Computed properties of Ca3In3S3ICl2 (Cm)

This crystal was modelled from CaTlSCl (R3m) by replacing Tl by In, then replacing 33.3% of the Cl by I in an ordered pattern.

Method
r2SCAN+rVV10: meta-GGA DFT (our DFT code), gave the structure
G0W0@r2SCAN: many-body GW (VASP), at the r2SCAN+rVV10 geometry

Computing times, on virtual CPUs of a shared AMD EPYC server
Method | k-points | One run
r2SCAN+rVV10 (our DFT code) | 4×4×3 | 64 s on 2 CPUs
r2SCAN+rVV10 (VASP) | 4×4×3 | not given
LAK (VASP) | 4×4×3 | not given
mTASK (VASP) | 4×4×3 | not given
HSE06 (our DFT code) | 3×3×2 | 60 s on 2 CPUs
G0W0@r2SCAN (VASP) | 3×3×2 | not given
evGW0@r2SCAN (VASP) | 2×2×2 | not given
One run is the wall time to compute the 12-atom cell from scratch, at fixed geometry with those k-points, plus any analysis of its bands, orbitals and charges, which differs between methods.

The G0W0@r2SCAN k-mesh misses a band edge, which was reached by a step of 0.10 eV along the r2SCAN+rVV10 bands. Spin-orbit coupling is left out of the properties listed below, though the crystal holds I. The formation energy's elemental references include the I2 molecule and the S8 molecule.

Structure
The crystal is monoclinic (Cm). Its primitive cell in POSCAR format:
Ca3In3S3ICl2
1.0
-6.0309 -3.4784 0.005
-6.034 3.4837 0.0099
2.021 -1.1668 -8.3734
S I Cl Ca In
3 1 2 3 3
Direct
0.329 0.9236 0.7697
0.671 0.2526 0.7697
0 0.5983 0.7843
0 0.7813 0.3464
0.3335 0.1352 0.4075
0.6665 0.4688 0.4075
0.3393 0.5206 0.5867
0.6607 0.86 0.5867
0 0.2061 0.5867
0 0.0093 0.9878
0.3461 0.317 0.9871
0.6539 0.663 0.9871

Properties
Method | Band gap (eV) | Formation energy (eV/atom) | Volume per atom (Å³)
r2SCAN+rVV10 | 2.37 | −1.695 | 29.29
G0W0@r2SCAN | 3.33 | n/a | n/a

In r2SCAN+rVV10 the gap is indirect; the valence edge is mainly S p and In s. The self-consistent evGW0@r2SCAN in the program VASP gives a band gap of 3.39 eV. Local-orbital LDA in the program SIESTA disagrees on the volume per atom, giving 27.04 Å³. The hybrid MN12-SX in the program VASP has no result, as it failed a test of convergence.

Stability
At 0 K, r2SCAN+rVV10 finds no imaginary vibration at the zone centre.